Relaxed structures: LiCdSBr

In LiCdSBr, every Cd atom was replaced by Zn or Hg. Each began in the structure of LiCdSBr, and the atoms and the lattice relaxed within its symmetry.

LiCdSBr (P3m1), relaxed in r2SCAN (VASP):
{"group": "P3m1", "cell": {"a": 4.184, "c": 6.731}, "sites": [["Br", "1b", "1/3", "2/3", 0.8722], ["Cd", "1b", "1/3", "2/3", 0.4553], ["Li", "1a", 0, 0, 0.0004], ["S", "1a", 0, 0, 0.3571]]}

LiCdSBr (P3m1), relaxed in PBEsol (VASP):
{"group": "P3m1", "cell": {"a": 4.154, "c": 6.674}, "sites": [["Br", "1b", "1/3", "2/3", 0.8718], ["Cd", "1b", "1/3", "2/3", 0.4566], ["Li", "1a", 0, 0, 0.9988], ["S", "1a", 0, 0, 0.3577]]}

LiCdSBr (P3m1), relaxed in LDA (SIESTA):
{"group": "P3m1", "cell": {"a": 4.106, "c": 6.552}, "sites": [["Br", "1b", "1/3", "2/3", 0.8733], ["Cd", "1b", "1/3", "2/3", 0.4577], ["Li", "1a", 0, 0, 0.9974], ["S", "1a", 0, 0, 0.3566]]}

LiZnSBr (P3m1), relaxed in PBEsol (VASP) (doubtful: two programs disagree under PBEsol):
{"group": "P3m1", "cell": {"a": 3.862, "c": 6.618}, "sites": [["Br", "1b", "1/3", "2/3", 0.8478], ["Li", "1a", 0, 0, 0.0081], ["S", "1a", 0, 0, 0.3693], ["Zn", "1b", "1/3", "2/3", 0.4597]]}

LiZnSBr (P3m1), relaxed in LDA (SIESTA):
{"group": "P3m1", "cell": {"a": 3.832, "c": 6.544}, "sites": [["Br", "1b", "1/3", "2/3", 0.8491], ["Li", "1a", 0, 0, 0.0075], ["S", "1a", 0, 0, 0.3668], ["Zn", "1b", "1/3", "2/3", 0.4616]]}

LiHgSBr (P3m1), relaxed in PBEsol (VASP) (doubtful: two programs disagree under PBEsol):
{"group": "P3m1", "cell": {"a": 4.198, "c": 6.665}, "sites": [["Br", "1b", "1/3", "2/3", 0.8825], ["Hg", "1b", "1/3", "2/3", 0.4458], ["Li", "1a", 0, 0, 0.9946], ["S", "1a", 0, 0, 0.3622]]}

LiHgSBr (P3m1), relaxed in LDA (SIESTA):
{"group": "P3m1", "cell": {"a": 4.175, "c": 6.452}, "sites": [["Br", "1b", "1/3", "2/3", 0.8839], ["Hg", "1b", "1/3", "2/3", 0.4468], ["Li", "1a", 0, 0, 0.9913], ["S", "1a", 0, 0, 0.3629]]}

LiZnSBr (P3m1), held on the lattice of LiCdSBr, relaxed in r2SCAN (VASP):
{"group": "P3m1", "cell": {"a": 4.185, "c": 6.729}, "sites": [["Br", "1b", "1/3", "2/3", 0.8521], ["Li", "1a", 0, 0, 0.002], ["S", "1a", 0, 0, 0.3776], ["Zn", "1b", "1/3", "2/3", 0.4533]]}

LiZnSBr (P3m1), held on the lattice of LiCdSBr, relaxed in PBEsol (VASP):
{"group": "P3m1", "cell": {"a": 4.154, "c": 6.674}, "sites": [["Br", "1b", "1/3", "2/3", 0.8501], ["Li", "1a", 0, 0, 0.0026], ["S", "1a", 0, 0, 0.3777], ["Zn", "1b", "1/3", "2/3", 0.4546]]}

LiZnSBr (P3m1), held on the lattice of LiCdSBr, relaxed in LDA (SIESTA):
{"group": "P3m1", "cell": {"a": 4.109, "c": 6.533}, "sites": [["Br", "1b", "1/3", "2/3", 0.8523], ["Li", "1a", 0, 0, 0.0014], ["S", "1a", 0, 0, 0.3765], ["Zn", "1b", "1/3", "2/3", 0.4548]]}
